Tetragonal BaCdBiF from first principles

The starting structure is that of BaCdSbF (P4/nmm), with Sb replaced by Bi.

Our DFT code relaxed the cell in PBE, with our DFT code's soft PAW datasets, plane waves to 420 eV, Gaussian smearing of 0.02 eV. That geometry also served for the hybrid PBE0@PBE (GPAW). A copy was also relaxed with the machine-learned potential PET-MAD-S 1.6 and r2SCAN (our DFT code).

Computing times, on virtual CPUs of a shared Intel Xeon (Granite Rapids) server
Method | k-points | One run
PBE (our DFT code) | 6×6×3 | 18 s on 1 CPU
r2SCAN (our DFT code) | 6×6×3 | 32 s on 1 CPU
PBE0@PBE (GPAW) | 3×3×2 | not given
PET-MAD-S 1.6 | n/a | under 1 s on 1 CPU
One run is the wall time to compute the 8-atom cell from scratch, at fixed geometry with those k-points, plus any analysis of its bands, orbitals and charges, which differs between methods.

Spin-orbit coupling is left out of the properties listed below, though the crystal holds Bi.

Tetragonal, P4/nmm (No. 129, origin choice 1), with a = 4.709 Å, c = 9.976 Å
F 2b (0, 0, 1/2)
Cd 2a (0, 0, 0)
Ba 2c (1/2, 0, 0.363)
Bi 2c (0, 1/2, 0.192)

Ba has 4 F at 2.72 Å.

At 0 K, PBE finds it unstable against strain, though PBE in the program VASP finds no imaginary vibration at the zone centre.

Property | Method and value
Band gap (eV) | PBE gives 0.21, PBE0@PBE gives 1.43, r2SCAN gives 0.49
Formation energy (eV/atom) | PBE gives −1.739, PET-MAD-S 1.6 gives −1.962, r2SCAN gives −1.940
Volume per atom (Å³) | PBE gives 27.65, PET-MAD-S 1.6 gives 26.98, r2SCAN gives 26.96
Harmonic-mean electron mass (m_e) | r2SCAN gives 0.183
Harmonic-mean hole mass (m_e) | r2SCAN gives 0.28
Highest TO phonon at Γ (cm⁻¹) | PBE gives 197, PET-MAD-S 1.6 gives 213, r2SCAN gives 214

The PBE gap is so narrow that the bands may be crossed or inverted.